Relaxed structures: Mg2ZnO3

In Mg2ZnO3, every Mg atom was replaced by Cu or Sn. Each began in the structure of Mg2ZnO3, and the atoms and the lattice relaxed within its symmetry.

Mg2ZnO3 (P-3m1), relaxed in r2SCAN (VASP):
{"group": "P-3m1", "cell": {"a": 2.989, "c": 7.302}, "sites": [["Mg", "2d", "1/3", "2/3", 0.6655], ["O", "1b", 0, 0, 0.5], ["O", "2d", "1/3", "2/3", 0.1727], ["Zn", "1a", 0, 0, 0]]}

Cu2ZnO3 (P-3m1), unstable to distortion according to a learned potential, relaxed in PBEsol (VASP):
{"group": "P-3m1", "cell": {"a": 2.983, "c": 7.283}, "sites": [["Cu", "2d", "1/3", "2/3", 0.6634], ["O", "1b", 0, 0, 0.5], ["O", "2d", "1/3", "2/3", 0.1686], ["Zn", "1a", 0, 0, 0]]}

Sn2ZnO3 (P-3m1), unstable to distortion according to a learned potential, relaxed in PBEsol (VASP):
{"group": "P-3m1", "cell": {"a": 3.276, "c": 8.758}, "sites": [["O", "1b", 0, 0, 0.5], ["O", "2d", "1/3", "2/3", 0.1265], ["Sn", "2d", "1/3", "2/3", 0.6845], ["Zn", "1a", 0, 0, 0]]}
